Computed properties of CaSn2Te3 (Immm)

The starting structure is a calculated one from the Alexandria database (agm005644698).

How was it computed?
The geometry is from HSE06 (our DFT code, 420 eV cutoff) under symmetry constraints. Single-point runs followed with r2SCAN+SOC (our DFT code). Values from r2SCAN (our DFT code) and the machine-learned potential PET-OMat-S follow a separate relaxation.

Computing times, on virtual CPUs of a shared AMD EPYC server
Method | k-points | One run
HSE06 (our DFT code) | 5×5×5 | 50 s on 4 CPUs
r2SCAN (our DFT code) | 5×5×5 | 43 s on 1 CPU
MS1 (VASP) | 5×5×5 | not given
r2SCAN+SOC (our DFT code) | 5×5×5 | 72 s on 1 CPU
HSE03 (VASP) | 3×3×3 | not given
PET-OMat-S | n/a | under 1 s on 1 CPU
One run is the wall time to compute the 6-atom cell from scratch, at fixed geometry with those k-points, plus any analysis of its bands, orbitals and charges, which differs between methods.

Where are the atoms?
The crystal is orthorhombic (Immm). Its primitive cell in extended XYZ format, in Å:
6
Lattice="-4.5207 0 0 0 6.3566 0 2.2603 -3.1783 -6.7945" pbc="T T T"
Ca 0 0 0
Sn -2.26 3.178 -2.249
Sn 0 0 -4.545
Te 0 3.178 0
Te 0 3.178 -4.527
Te -2.26 0 -2.268

Ca has 6 Te at 3.18 to 3.20 Å; Sn has 6 Te at 3.18 to 3.21 Å.

What does the calculation predict?
Property | HSE06 | r2SCAN | r2SCAN+SOC | PET-OMat-S
Band gap (eV) | 0.93 | 0.77 | 0.62 | n/a
Formation energy (eV/atom) | −0.775 | −0.793 | n/a | −0.731
Volume per atom (Å³) | 32.54 | 32.70 | n/a | 33.19
Bulk modulus (GPa) | n/a | n/a | n/a | 39
Harmonic-mean electron mass (m_e) | n/a | 0.130 | 0.122 | n/a
Harmonic-mean hole mass (m_e) | n/a | 0.13 | 0.11 | n/a

In HSE06 the gap is indirect.

What is known of its stability?
At 0 K, PBEsol in our DFT code finds no imaginary vibration at the zone centre, though PET-OMat-S finds a vibration that is very soft or unstable.